Relaxed structures: Ni2AuSn

In Ni2AuSn, every Sn atom was replaced by Ga or Ag. Each began in the structure of Ni2AuSn, and the atoms and the lattice relaxed within its symmetry.

Ni2AuSn (Fm-3m), relaxed in AM05 (VASP):
{"group": "Fm-3m", "cell": {"a": 6.095}, "sites": [["Au", "4a", 0, 0, 0], ["Ni", "8c", 0.25, 0.25, 0.25], ["Sn", "4b", 0, 0, 0.5]]}

Ni2AuSn (Fm-3m), relaxed in GAM (VASP):
{"group": "Fm-3m", "cell": {"a": 6.216}, "sites": [["Au", "4a", 0, 0, 0], ["Ni", "8c", 0.25, 0.25, 0.25], ["Sn", "4b", 0, 0, 0.5]]}

Ni2AuSn (Fm-3m), relaxed in LAK (VASP):
{"group": "Fm-3m", "cell": {"a": 6.258}, "sites": [["Au", "4a", 0, 0, 0], ["Ni", "8c", 0.25, 0.25, 0.25], ["Sn", "4b", 0, 0, 0.5]]}

Ni2AuSn (Fm-3m), relaxed in HSE06 (our DFT code):
{"group": "Fm-3m", "cell": {"a": 6.124}, "sites": [["Au", "4a", 0, 0, 0], ["Ni", "8c", 0.25, 0.25, 0.25], ["Sn", "4b", 0, 0, 0.5]]}

Ni2AuGa (Fm-3m), unstable to distortion according to a learned potential, relaxed in AM05 (VASP):
{"group": "Fm-3m", "cell": {"a": 5.891}, "sites": [["Au", "4a", 0, 0, 0], ["Ga", "4b", 0, 0, 0.5], ["Ni", "8c", 0.25, 0.25, 0.25]]}

Ni2AuGa (Fm-3m), unstable to distortion according to a learned potential, relaxed in GAM (VASP):
{"group": "Fm-3m", "cell": {"a": 6.015}, "sites": [["Au", "4a", 0, 0, 0], ["Ga", "4b", 0, 0, 0.5], ["Ni", "8c", 0.25, 0.25, 0.25]]}

Ni2AuGa (Fm-3m), unstable to distortion according to a learned potential, relaxed in LAK (VASP):
{"group": "Fm-3m", "cell": {"a": 6.023}, "sites": [["Au", "4a", 0, 0, 0], ["Ga", "4b", 0, 0, 0.5], ["Ni", "8c", 0.25, 0.25, 0.25]]}

Ni2AuGa (Fm-3m), unstable to distortion according to a learned potential, relaxed in HSE06 (our DFT code):
{"group": "Fm-3m", "cell": {"a": 5.93}, "sites": [["Au", "4a", 0, 0, 0], ["Ga", "4b", 0, 0, 0.5], ["Ni", "8c", 0.25, 0.25, 0.25]]}

Ni2AuAg (Fm-3m), spin-polarized, relaxed in AM05 (VASP):
{"group": "Fm-3m", "cell": {"a": 5.996}, "sites": [["Ag", "4b", 0, 0, 0.5], ["Au", "4a", 0, 0, 0], ["Ni", "8c", 0.25, 0.25, 0.25]]}

Ni2AuAg (Fm-3m), spin-polarized, relaxed in GAM (VASP):
{"group": "Fm-3m", "cell": {"a": 6.202}, "sites": [["Ag", "4b", 0, 0, 0.5], ["Au", "4a", 0, 0, 0], ["Ni", "8c", 0.25, 0.25, 0.25]]}

Ni2AuAg (Fm-3m), spin-polarized, relaxed in LAK (VASP):
{"group": "Fm-3m", "cell": {"a": 6.212}, "sites": [["Ag", "4b", 0, 0, 0.5], ["Au", "4a", 0, 0, 0], ["Ni", "8c", 0.25, 0.25, 0.25]]}

Ni2AuAg (Fm-3m), spin-polarized, relaxed in HSE06 (our DFT code) (doubtful):
{"group": "Fm-3m", "cell": {"a": 6.099}, "sites": [["Ag", "4b", 0, 0, 0.5], ["Au", "4a", 0, 0, 0], ["Ni", "8c", 0.25, 0.25, 0.25]]}

Ni2AuAg (Fm-3m), held on the lattice of Ni2AuSn, spin-polarized, relaxed in AM05 (VASP):
{"group": "Fm-3m", "cell": {"a": 6.095}, "sites": [["Ag", "4b", 0, 0, 0.5], ["Au", "4a", 0, 0, 0], ["Ni", "8c", 0.25, 0.25, 0.25]]}

Ni2AuAg (Fm-3m), held on the lattice of Ni2AuSn, spin-polarized, relaxed in GAM (VASP):
{"group": "Fm-3m", "cell": {"a": 6.216}, "sites": [["Ag", "4b", 0, 0, 0.5], ["Au", "4a", 0, 0, 0], ["Ni", "8c", 0.25, 0.25, 0.25]]}

Ni2AuAg (Fm-3m), held on the lattice of Ni2AuSn, spin-polarized, relaxed in LAK (VASP):
{"group": "Fm-3m", "cell": {"a": 6.258}, "sites": [["Ag", "4b", 0, 0, 0.5], ["Au", "4a", 0, 0, 0], ["Ni", "8c", 0.25, 0.25, 0.25]]}

Ni2AuAg (Fm-3m), held on the lattice of Ni2AuSn, spin-polarized, relaxed in HSE06 (our DFT code) (doubtful):
{"group": "Fm-3m", "cell": {"a": 6.124}, "sites": [["Ag", "4b", 0, 0, 0.5], ["Au", "4a", 0, 0, 0], ["Ni", "8c", 0.25, 0.25, 0.25]]}
